In2GeCl2Br2 (Immm)

This crystal was modelled from In2PbCl2Br2 (C2/m) by replacing Pb by Ge.

Method
The geometry is from rVV10 (our DFT code, 420 eV cutoff) under symmetry constraints. Single-point runs followed with the hybrid HSE06 (our DFT code). Values from r2SCAN+rVV10 (our DFT code) follow a separate relaxation.

Computing times, on virtual CPUs of a shared AMD EPYC server
Method | k-points | One run
rVV10 (our DFT code) | 6×4×6 | 45 s on 1 CPU
r2SCAN+rVV10 (our DFT code) | 6×4×6 | 34 s on 1 CPU
SCAN+rVV10 (VASP) | 6×4×6 | not given
M08-HX (VASP) | 4×2×4 | not given
HSE06 (our DFT code) | 4×2×4 | 54 s on 1 CPU
One run is the wall time to compute the 7-atom cell from scratch, at fixed geometry with those k-points, plus any analysis of its bands, orbitals and charges, which differs between methods.

A machine-learned potential finds that this structure, once disturbed, distorts and gains at least 21 meV per atom. The formation energy's elemental references include the Br2 molecule. The geometry comes from the rVV10 functional, which tends to make lattice constants too large, by up to about 3%.

Structure
The crystal is orthorhombic, Immm (No. 71), with a = 4.055 Å, b = 7.006 Å, c = 14.868 Å. Its sites are Cl 4h (0, 0.242, 1/2); Br 4i (0, 0, 0.1904); In 4j (0, 1/2, 0.1489); Ge 2a (0, 0, 0).

Properties
Property | Method and value
Band gap (eV) | rVV10 gives 1.74, HSE06 gives 2.46, r2SCAN+rVV10 gives 1.90
Formation energy (eV/atom) | rVV10 gives −0.963, r2SCAN+rVV10 gives −0.873
Volume per atom (Å³) | rVV10 gives 30.18, r2SCAN+rVV10 gives 29.08
Bulk modulus (GPa) | rVV10 gives 27, r2SCAN+rVV10 gives 27

In rVV10 the gap is indirect; the valence edge is mainly Br p and In s; the conduction edge is mainly In p and Ge p. M08-HX typically makes a semiconductor's gap 2.1 eV too wide. The hybrid M08-HX in the program VASP disagrees on the band gap, giving 4.26 eV. Local-orbital LDA in the program SIESTA disagrees on the volume per atom, giving 26.83 Å³.

Stability
At 0 K, rVV10 finds it unstable, with imaginary vibration at the zone centre (down to 74i cm⁻¹).